Tetragonal Ir3PdCu2 from first principles

Ir3PdCu2 was derived from Co3NiCu2 (P4mm; itself made from Co by substitution) by replacing Co by Ir, then replacing Ni by Pd.

The geometry is from r2SCAN (VASP, 500 eV cutoff) under symmetry constraints. Values from the machine-learned potential SevenNet-l3i5 and BEEF-vdW (VASP) follow a separate relaxation.

Computing times, on virtual CPUs of a shared Intel Xeon server
Method | k-points | One run
r2SCAN (VASP) | 14×14×4 | not given
r2SCAN (GPAW) | 14×14×4 | 3.6 min on 8 CPUs
BEEF-vdW (VASP) | 14×14×4 | not given
SevenNet-l3i5 | n/a | under 1 s on 1 CPU
PBEsol+DMFT (w2dynamics) | 18×18×4 | not given
One run is the wall time to compute the 6-atom cell from scratch, at fixed geometry with those k-points, plus any analysis of its bands, orbitals and charges, which differs between methods. DMFT's k-points and times are for primitive cells, which can have fewer atoms, and one run covers its bands and all the iterations of its loop.

BEEF-vdW is a GGA with nonlocal correlation for dispersion forces, fitted with surface chemistry in mind. The density of states is a broadened average over interpolated bands, and can be 20% or more from the value at the Fermi level itself.

Property | Method and value
Formation energy (eV/atom) | r2SCAN gives 0.115, SevenNet-l3i5 gives 0.111, BEEF-vdW gives 0.120
Volume per atom (Å³) | r2SCAN gives 13.53, SevenNet-l3i5 gives 13.99, BEEF-vdW gives 14.07
Bulk modulus (GPa) | SevenNet-l3i5 gives 189
Density of states at E_F (states/eV per atom) | r2SCAN gives 1.01, BEEF-vdW gives 1.13

It has no band gap in r2SCAN, and the states at the Fermi level are mainly Ir d. Dynamical mean-field theory (PBEsol+DMFT in w2dynamics; U = 5.1 eV and J = 0.7 eV on Pd d) describes the paramagnet at 600 K. Such results depend on U and J. The paramagnet is a Fermi liquid. It has a mass enhancement of 1.0 and no large unscreened d moment.

At 0 K, SevenNet-l3i5 finds no imaginary vibration at the zone centre. In r2SCAN it is unstable against its elements.

The crystal is tetragonal (P4mm). Its primitive cell in POSCAR format:
Ir3PdCu2
1.0
-2.7226 0 0
0 -2.7226 0
0 0 10.9522
Ir Pd Cu
3 1 2
Direct
0 0 0.0171
0.5 0.5 0.4884
0 0 0.655
0.5 0.5 0.8386
0.5 0.5 0.1778
0 0 0.3231